ZrNbGeS6 (P3m1)

This crystal was built from ZrTiSnS6 (P3m1; itself made from SnS2 by substitution) by replacing Sn by Ge, then replacing Ti by Nb.

How was it computed?
Structure relaxed by r2SCAN+rVV10 in our DFT code. Also run on that structure: the hybrid HSE06 (VASP). Relaxed separately: rVV10 (our DFT code) and LDA (GPAW).

Computing times, on virtual CPUs of a shared AMD EPYC server
Method | k-points | One run
r2SCAN+rVV10 (our DFT code) | 10×10×2 | 49 s on 1 CPU
rVV10 (our DFT code) | 10×10×2 | 37 s on 1 CPU
LDA (GPAW) | 10×10×2 | not given
TPSS (VASP) | 10×10×2 | not given
MVS (VASP) | 10×10×2 | not given
HSE06 (VASP) | 10×10×2 | not given
PBEsol+DMFT (w2dynamics) | 12×12×2 | not given
One run is the wall time to compute the 9-atom cell from scratch, at fixed geometry with those k-points, plus any analysis of its bands, orbitals and charges, which differs between methods. HSE06 (VASP) takes its exact exchange from every second k-point along each axis. DMFT's k-points and times are for primitive cells, which can have fewer atoms, and one run covers its bands and all the iterations of its loop.

The formation energy's elemental references include the S8 molecule. HSE06 tends to make a metal's bands too wide and its moments too large, so a GGA is often nearer to measurement. The density of states is a broadened average over interpolated bands, and can be 20% or more from the value at the Fermi level itself.

Where are the atoms?
The crystal is trigonal (P3m1). Its primitive cell in extended XYZ format, in Å:
9
Lattice="1.7453 0 3.0229 1.7453 0 -3.0229 0 17.5096 0" pbc="T T T"
S 1.745 1.531 -1.008
S 1.745 4.427 1.008
S 1.745 7.153 -1.008
S 1.745 10.14 1.008
S 1.745 13.193 -1.008
S 1.745 16.086 1.008
Nb 0 0.054 0
Zr 0 11.664 0
Ge 0 5.792 0

What is known of its stability?
At 0 K, r2SCAN+rVV10 finds no imaginary vibration at the zone centre.

What does the calculation predict?
Formation energy (eV/atom): r2SCAN+rVV10 gives −1.135, rVV10 gives −1.025, LDA gives −1.077
Volume per atom (Å³): r2SCAN+rVV10 gives 20.53, rVV10 gives 20.99, LDA gives 18.76
Bulk modulus (GPa): rVV10 gives 42
Density of states at E_F (states/eV per atom): r2SCAN+rVV10 gives 0.28, HSE06 gives 0.20, rVV10 gives 0.31, LDA gives 0.28
Shear modulus (GPa): rVV10 gives 25
Highest phonon at Γ (cm⁻¹): r2SCAN+rVV10 gives 391, rVV10 gives 363

It has no band gap in r2SCAN+rVV10, and the states at the Fermi level are mainly Nb d and S p. It has none in HSE06 either. Dynamical mean-field theory (PBEsol+DMFT in w2dynamics; U = 3 eV and J = 0.48 eV on Nb d; a static U of 3 eV on S p) describes the paramagnet at 600 K. Such results depend on U and J, and some true Mott insulators stay metals. The paramagnet is a Fermi liquid. It has a mass enhancement of 1.1 and no large unscreened d moment.